Crystal record: LaPdGa (P-6m2)

The starting structure is a calculated one from the Alexandria database (agm001267707).

The geometry is from r2SCAN (our DFT code, 500 eV cutoff) under symmetry constraints. Values from the hybrid HSE06 (our DFT code) follow a separate relaxation.

Computing times, on virtual CPUs of a shared Intel Xeon server
Method | k-points | One run
r2SCAN (our DFT code) | 10×10×10 | 66 s on 1 CPU
r2SCAN (VASP) | 10×10×10 | not given
r2SCAN (GPAW) | 10×10×10 | not given
r2SCAN+SOC (our DFT code) | 10×10×10 | 2.1 min on 1 CPU
HSE06 (our DFT code) | 8×8×8 | 2.2 min on 2 CPUs
One run is the wall time to compute the 3-atom cell from scratch, at fixed geometry with those k-points, plus any analysis of its bands, orbitals and charges, which differs between methods.

The plasma energy is the unscreened one, from the bands' slopes on the Fermi surface, which was sampled on a fine grid of its own, and not on the k-mesh. It is not the plasmon's energy, which is shifted by transitions between bands. Among metals that have been measured, Drude fits to optical data mostly come within 10% of such values for simple and noble metals. They are up to about 40% lower for transition metals and their compounds, and lower still for strongly correlated ones. The mean over directions is a root mean square. The product ρλ of resistivity and mean free path follows from the Fermi surface alone, which was sampled on a fine grid of its own, and not on the k-mesh. It assumes one mean free path λ for all electrons, and gives neither ρ nor λ by itself. The smaller it is, the less resistivity a thin film's or wire's surfaces add. As a guide to real films it is rough: among metals that have been measured, fits to resistivity against thickness match it for some, and are larger for most, at times tenfold. The mean over directions is a harmonic one. HSE06 tends to make a metal's bands too wide and its moments too large, so a GGA is often nearer to measurement.

The crystal is hexagonal (P-6m2). Its primitive cell in extended XYZ format, in Å:
3
Lattice="4.4712 0 0 -2.2356 3.8722 0 0 0 3.9869" pbc="T T T"
Ga 2.236 1.291 1.993
Pd 0 2.581 1.993
La 0 0 0

Property | Method and value
Formation energy (eV/atom) | r2SCAN gives −0.875, HSE06 gives −0.948
Volume per atom (Å³) | r2SCAN gives 23.01, HSE06 gives 23.12
Drude plasma energy (mean over directions), in eV | r2SCAN gives 4.76
Resistivity times mean free path, ρλ (mean over directions), in 10⁻¹⁶ Ω m² | r2SCAN gives 12.2

It has no band gap in r2SCAN. It has none in HSE06 either.

At 0 K, PBEsol in our DFT code finds an imaginary vibration in a supercell of 192 atoms, which may only come from too few k-points, though HSE06 finds no imaginary vibration at the zone centre.